Relaxed structures: SnGe7Si4

One point defect at a time was put into SnGe7Si4: Ge vacancy (site 2 of 7); Ge vacancy (site 4 of 7); Sn interstitial. The perfect cell has 24 atoms. Its lattice was held, and the atoms relaxed.

SnGe7Si4 (Pm), relaxed in PBEsol (GPAW):
{"group": "Pm", "cell": {"a": 6.936, "b": 4.012, "c": 9.814, "beta": 90.01}, "sites": [["Ge", "1a", 0.3306, 0, 0.6626], ["Ge", "1a", 0.3333, 0, 0.9131], ["Ge", "1a", 0.6743, 0, 0.5945], ["Ge", "1a", 0.6856, 0, 0.3448], ["Ge", "1a", 0.994, 0, 0.0009], ["Ge", "1b", 0.1497, 0.5, 0.3316], ["Ge", "1b", 0.1584, 0.5, 0.5823], ["Si", "1a", 0.9981, 0, 0.2482], ["Si", "1b", 0.5051, 0.5, 0.9847], ["Si", "1b", 0.8325, 0.5, 0.9155], ["Si", "1b", 0.836, 0.5, 0.6756], ["Sn", "1b", 0.5024, 0.5, 0.2462]]}

A neutral Ge vacancy (site 4 of 7) in SnGe7Si4 (Pm), 24-atom cell, relaxed in r2SCAN (VASP):
23
Lattice="-6.9334 4.0051 0.0009 6.9334 4.0051 -0.0009 0.0013 -4.0051 -9.8067" pbc="T T T"
Ge 0.017 0.018 -9.774
Ge 0.017 3.988 -9.774
Sn -3.377 2.003 -7.377
Sn 3.456 2.003 -7.391
Si -0.041 0.055 -7.309
Si -0.041 3.95 -7.309
Ge -1.029 -2.003 -6.551
Ge 2.152 -0.028 -6.458
Ge 2.152 4.033 -6.458
Ge -1.052 2.003 -6.179
Ge 5.785 2.003 -4.101
Ge 2.247 -0.028 -4.01
Ge 2.247 4.033 -4.01
Ge -2.248 0.138 -3.429
Ge -2.248 3.868 -3.429
Si 1.232 2.003 -3.169
Si 1.09 6.008 -3.197
Ge -2.301 3.976 -0.931
Ge 4.633 4.034 -0.932
Si 1.167 2.003 -0.8
Si 1.149 6.008 -0.834
Si -3.505 2.003 -0.163
Si 3.481 2.003 -0.192

A neutral Ge vacancy (site 4 of 7) in SnGe7Si4 (Pm), 24-atom cell, relaxed in PBEsol (GPAW):
23
Lattice="-6.9357 4.0119 -0.0008 6.9357 4.0119 0.0008 -0.0011 -4.0119 -9.8136" pbc="T T T"
Ge 0.003 0.018 -9.778
Ge 0.003 3.993 -9.778
Sn -3.357 2.006 -7.428
Sn 3.453 2.006 -7.387
Si -0.06 0.065 -7.301
Si -0.06 3.947 -7.301
Ge -1.018 -2.006 -6.507
Ge 2.162 -0.046 -6.433
Ge 2.162 4.058 -6.433
Ge -1.057 2.006 -6.082
Ge 2.28 -0.012 -3.965
Ge 5.757 2.006 -4.045
Ge 2.28 4.024 -3.965
Ge -2.165 0.267 -3.491
Ge -2.165 3.745 -3.491
Si 1.073 2.006 -3.236
Si 1.095 6.018 -3.206
Ge -2.3 3.967 -0.967
Ge 4.636 4.056 -0.967
Si 1.135 2.006 -0.831
Si 1.142 6.018 -0.834
Si 3.472 2.006 -0.264
Si -3.51 2.006 -0.159

A neutral Sn interstitial in SnGe7Si4 (Pm), 24-atom cell, relaxed in r2SCAN (VASP):
25
Lattice="-6.9334 4.0051 0.0009 6.9334 4.0051 -0.0009 0.0013 -4.0051 -9.8067" pbc="T T T"
Sn -2.845 -0.531 -7.763
Sn 4.088 0.531 -7.763
Si -0.061 0.146 -7.392
Si -0.061 3.859 -7.392
Sn -4.15 2.003 -7.138
Ge -0.725 -2.003 -6.529
Ge -1.39 2.003 -6.521
Ge 1.927 0.754 -6.224
Ge 1.927 3.251 -6.224
Ge -1.104 2.003 -4.072
Ge 5.845 2.003 -4.116
Ge 2.217 0.043 -3.909
Ge 2.217 3.962 -3.909
Ge -2.307 -0.017 -3.37
Ge -2.307 4.022 -3.37
Si 1.141 6.008 -3.198
Si 1.098 2.003 -3.047
Ge 4.648 3.934 -0.93
Ge -2.286 4.076 -0.929
Si 1.22 6.008 -0.848
Si 1.17 2.003 -0.733
Si -3.419 2.003 -0.255
Si 3.424 2.003 -0.012
Ge -6.868 3.97 -0.002
Ge 0.065 4.04 -0.003

A neutral Sn interstitial in SnGe7Si4 (Pm), 24-atom cell, relaxed in PBEsol (GPAW):
25
Lattice="-6.9357 4.0119 -0.0008 6.9357 4.0119 0.0008 -0.0011 -4.0119 -9.8136" pbc="T T T"
Si 3.425 -2.006 -9.759
Sn -2.85 -0.511 -7.79
Sn 4.086 0.51 -7.79
Si -0.073 0.171 -7.407
Si -0.073 3.841 -7.408
Sn -4.266 2.006 -7.086
Ge -0.72 -2.006 -6.566
Ge -1.455 2.006 -6.526
Ge 1.929 0.756 -6.224
Ge 1.929 3.256 -6.224
Ge -1.066 2.006 -4.081
Ge 5.855 2.006 -4.145
Ge 2.24 0.035 -3.904
Ge 2.24 3.977 -3.904
Ge -2.282 -0.013 -3.381
Ge -2.282 4.025 -3.381
Si 1.143 6.018 -3.205
Si 1.131 2.006 -3.037
Ge 4.646 3.929 -0.928
Ge -2.29 4.095 -0.929
Si 1.222 6.018 -0.857
Si 1.182 2.006 -0.713
Si -3.422 2.006 -0.261
Ge -6.873 3.974 -0.012
Ge 0.063 4.05 -0.012
